Relaxed structures: Ti2GaC

In Ti2GaC, one Ga atom in 8 was replaced by Zn, Cd or Pb. All runs used one cell of 32 atoms, in which the atoms and the lattice relaxed.

Zn substituting for Ga in Ti2GaC (P63/mmc), 1 in 8, relaxed in PBEsol (VASP):
{"group": "P-6m2", "cell": {"a": 6.085, "c": 13.336}, "sites": [["C", "2h", "1/3", "2/3", 0.2503], ["C", "6n", 0.3334, 0.1667, 0.2497], ["Ga", "1e", "2/3", "1/3", 0], ["Ga", "3j", 0.1667, 0.3334, 0], ["Ga", "3k", 0.5012, 0.0024, 0.5], ["Ti", "2g", 0, 0, 0.1643], ["Ti", "2i", "2/3", "1/3", 0.3349], ["Ti", "6n", 0.1662, 0.3325, 0.335], ["Ti", "6n", 0.5, 0, 0.1646], ["Zn", "1b", 0, 0, 0.5]]}

Cd substituting for Ga in Ti2GaC (P63/mmc), 1 in 8, relaxed in PBEsol (VASP):
{"group": "P-6m2", "cell": {"a": 6.096, "c": 13.44}, "sites": [["C", "2h", "1/3", "2/3", 0.2469], ["C", "6n", 0.3337, 0.1669, 0.2481], ["Cd", "1b", 0, 0, 0.5], ["Ga", "1e", "2/3", "1/3", 0], ["Ga", "3j", 0.1662, 0.3325, 0], ["Ga", "3k", 0.5006, 0.0012, 0.5], ["Ti", "2g", 0, 0, 0.1634], ["Ti", "2i", "2/3", "1/3", 0.3332], ["Ti", "6n", 0.1679, 0.3358, 0.3311], ["Ti", "6n", 0.5006, 0.0013, 0.1631]]}

Pb substituting for Ga in Ti2GaC (P63/mmc), 1 in 8, relaxed in PBEsol (VASP):
{"group": "P-6m2", "cell": {"a": 6.12, "c": 13.38}, "sites": [["C", "2h", "1/3", "2/3", 0.2459], ["C", "6n", 0.3338, 0.1669, 0.2484], ["Ga", "1e", "2/3", "1/3", 0], ["Ga", "3j", 0.166, 0.332, 0], ["Ga", "3k", 0.0025, 0.5012, 0.5], ["Pb", "1b", 0, 0, 0.5], ["Ti", "2g", 0, 0, 0.164], ["Ti", "2i", "2/3", "1/3", 0.3339], ["Ti", "6n", 0.1692, 0.3385, 0.3313], ["Ti", "6n", 0.5008, 0.0015, 0.163]]}
